Relaxed structures: GdCrO4

Films of GdCrO4 with (110) faces were cut to different thicknesses. Each has the bulk's composition, and bare surfaces. The in-plane lattice was held at the bulk's, and all atoms relaxed.

GdCrO4 (I41/amd), spin-polarized, relaxed in PBEsol:
{"group": "I4_1/amd", "origin": 2, "cell": {"a": 7.163, "c": 6.256}, "sites": [["Cr", "4a", 0, 0.25, 0.875], ["Gd", "4b", 0, 0.25, 0.375], ["O", "16h", 0, 0.0683, 0.702]]}

The (110) surface of GdCrO4 (I41/amd), 5.1 Å film, spin-polarized, relaxed in PBEsol:
12
Lattice="5.9531 0 0 -2.6659 5.3228 0 0 0 17.3727" pbc="T T F"
O 1.302 0.616 6.459
O 1.985 4.707 6.459
Cr 0 0 7.285
Gd 1.644 2.661 7.594
O -0.309 1.449 8.227
O 3.596 3.874 8.227
O 2.668 1.449 9.146
O 0.619 3.874 9.146
Gd -1.333 2.661 9.779
Cr 2.977 0 10.088
O 4.278 0.616 10.914
O -0.991 4.707 10.914

The (110) surface of GdCrO4 (I41/amd), 7.6 Å film, spin-polarized, relaxed in PBEsol:
18
Lattice="5.9531 0 0 -2.6659 5.3228 0 0 0 19.9052" pbc="T T F"
O 1.282 0.593 6.45
O 2.005 4.73 6.45
Cr 0 0 7.313
Gd 1.644 2.661 7.588
O -0.304 1.398 8.248
O 3.591 3.924 8.248
O 2.77 1.465 9.039
O 0.518 3.858 9.039
Cr 2.977 0 9.953
Gd -1.333 2.661 9.953
O 4.379 0.471 10.866
O -1.092 4.852 10.866
O 0.257 2.307 11.657
O 3.03 3.016 11.657
Gd 0 0 12.318
Cr 1.644 2.661 12.592
O 1.688 1.249 13.456
O 1.6 4.074 13.456

The (110) surface of GdCrO4 (I41/amd), 10.1 Å film, spin-polarized, relaxed in PBEsol:
24
Lattice="5.9531 0 0 -2.6659 5.3228 0 0 0 22.4377" pbc="T T F"
O 1.278 0.596 6.449
O 2.009 4.727 6.449
Cr 0 0 7.318
Gd 1.644 2.661 7.587
O -0.306 1.396 8.251
O 3.593 3.927 8.251
O 2.765 1.445 9.028
O 0.522 3.878 9.028
Cr 2.977 0 9.956
Gd -1.333 2.661 9.973
O 4.335 0.458 10.873
O -1.048 4.864 10.873
O 0.285 2.203 11.565
O 3.002 3.12 11.565
Gd 0 0 12.465
Cr 1.644 2.661 12.481
O 1.855 1.217 13.409
O 1.432 4.106 13.409
O 4.926 1.265 14.187
O -1.639 4.058 14.187
Gd 2.977 0 14.85
Cr -1.333 2.661 15.12
O 3.342 2.066 15.989
O -0.055 3.257 15.989
